HfRe2S3Se2Te (Cm)

This crystal was modelled from Mo3S3Se2Te (Cm; itself made from MoS2 by substitution) by replacing Mo by Hf, then replacing 66.7% of the Hf by Re in an ordered pattern.

VASP relaxed the cell in r2SCAN+rVV10, with PBE PAW potentials (S, Se, Te, Hf_pv, Re), a 450 eV cutoff, Gaussian smearing of 0.1 eV. That geometry also served for the hybrid HSE06 (VASP). A copy was also relaxed with rev-vdW-DF2 (VASP).

Computing times, on virtual CPUs of a shared Intel Xeon server
Method | k-points | One run
r2SCAN+rVV10 (VASP) | 9×5×9 | 4.6 min on 6 CPUs
rev-vdW-DF2 (VASP) | 9×5×9 | 4.7 min on 2 CPUs
HSE06 (VASP) | 5×3×5 | 12 min on 16 CPUs
One run is the wall time to compute the 9-atom cell from scratch, at fixed geometry with those k-points, plus any analysis of its bands, orbitals and charges, which differs between methods.

Spin-orbit coupling is left out of the properties listed below, though the crystal holds Re and Te. The formation energy's elemental references include the S8 molecule.

Monoclinic, Cm (No. 8), with a = 17.167 Å, b = 3.344 Å, c = 6.812 Å, β = 107.5°
S 2a (0.8040, 0, 0.227), 2a (0.1478, 0, 0.241), 2a (0.0867, 0, 0.770)
Se 2a (0.4701, 0, 0.276), 2a (0.4112, 0, 0.745)
Hf 2a (0.0040, 0, 0.014)
Re 2a (0.3295, 0, 0.005), 2a (0.6696, 0, 0.003)
Te 2a (0.7431, 0, 0.713)

Hf has 2 S at 2.49 and 4 Se at 2.63 to 2.64 Å.

Property | Method and value
Band gap (eV) | r2SCAN+rVV10 gives 0.35, HSE06 gives 0.80, rev-vdW-DF2 gives 0.34
Formation energy (eV/atom) | r2SCAN+rVV10 gives −0.755, rev-vdW-DF2 gives −0.695
Volume per atom (Å³) | r2SCAN+rVV10 gives 20.72, rev-vdW-DF2 gives 20.45
Harmonic-mean electron mass (m_e) | r2SCAN+rVV10 gives 1.211, rev-vdW-DF2 gives 1.334
Harmonic-mean hole mass (m_e) | r2SCAN+rVV10 gives 1.52, rev-vdW-DF2 gives 1.57

In r2SCAN+rVV10 the gap is indirect; the valence edge is mainly Re d and Hf d; the conduction edge is mainly Re d.